Zr2SnPtS8 (C2/m)

This crystal was built from TiSnS4 (Imma; itself made from SnS2 by substitution) by replacing Ti by Zr, then replacing 50% of the Sn by Pt in an ordered pattern.

We optimised the atoms and lattice with plane-wave PBE, keeping the symmetry. We then ran the hybrid HSE06 on the result. For comparison we relaxed it with the machine-learned potential PET-MAD-S 1.6.

Computing times, on virtual CPUs of a shared Intel Xeon (Granite Rapids) server
Method | k-points | One run
PBE | 5×5×5 | 2 min on 1 CPU
r2SCAN | 5×5×5 | 89 s on 1 CPU
HSE06 | 3×3×3 | 6 min on 2 CPUs
PET-MAD-S 1.6 | n/a | under 1 s on 1 CPU
One run is the wall time to compute the 12-atom cell from scratch, at fixed geometry with those k-points, plus any analysis of its bands, orbitals and charges, which differs between methods.

Spin-orbit coupling is left out of the properties listed below, though the crystal holds Pt. The formation energy's elemental references include the S8 molecule.

The crystal is monoclinic (C2/m). Its primitive cell in POSCAR format:
Zr2SnPtS8
1.0
-3.6865 3.4988 5.0454
3.6865 -3.84 5.2805
3.6865 3.84 -5.2805
S Zr Pt Sn
8 2 1 1
Direct
0.25 0.7599 0.4901
0.7402 0.7379 0.0022
0.7332 0.7254 0.4659
0.7332 0.2673 0.0077
0.75 0.2401 0.5099
0.2598 0.2621 0.9978
0.2668 0.2746 0.5341
0.2668 0.7327 0.9923
0 0.5 0
0 0 0.5
0.5 0.5 0
0 0.5 0.5

Property | Method and value
Band gap (eV) | PBE gives 0.58, HSE06 gives 1.35
Formation energy (eV/atom) | PBE gives −0.890, PET-MAD-S 1.6 gives −1.099
Volume per atom (Å³) | PBE gives 23.26, PET-MAD-S 1.6 gives 22.99
Bulk modulus (GPa) | PBE gives 36, PET-MAD-S 1.6 gives 44
Harmonic-mean electron mass (m_e) | PBE gives 0.448

In PBE the gap is indirect; the valence edge is mainly S p; the conduction edge is mainly S p, Pt d and Zr d.

At 0 K, PBE finds it unstable, with imaginary vibration at the zone centre (down to 87i cm⁻¹).